Relaxed structures: VZrTiN3

Shear strain was applied to VZrTiN3 between [11-20] and [0001]. The strain is the decrease of the right angle between them, in hundredths of a radian. Only the atoms relaxed in the strained cells.

VZrTiN3 (P3m1), +1.5% shear strain between [11-20] and [0001], relaxed in PBEsol (VASP):
6
Lattice="1.5202 0.0114 2.6331 1.5202 0.0114 -2.6331 0.0554 7.3749 0" pbc="T T T"
N 1.529 1.271 -0.878
Zr 1.557 4.894 -0.878
Ti 3.04 0.127 0
N 0.03 3.518 0
V 1.539 2.414 0.878
N 1.565 6.282 0.878

VZrTiN3 (P3m1), +3% shear strain between [11-20] and [0001], relaxed in PBEsol (VASP):
6
Lattice="1.5202 0.0228 2.6331 1.5202 0.0228 -2.6331 0.1107 7.3749 0" pbc="T T T"
N 1.537 1.282 -0.878
Zr 1.594 4.906 -0.878
Ti 3.04 0.149 0
N 0.059 3.518 0
V 1.558 2.425 0.878
N 1.609 6.293 0.877

VZrTiN3 (P3m1), +4.5% shear strain between [11-20] and [0001], relaxed in PBEsol (VASP):
6
Lattice="1.5202 0.0342 2.6331 1.5202 0.0342 -2.6331 0.1661 7.3749 0" pbc="T T T"
N 1.545 1.293 -0.878
Zr 1.631 4.917 -0.877
Ti 3.041 0.172 -0.001
N 0.089 3.518 0.001
V 1.578 2.436 0.878
N 1.654 6.304 0.877
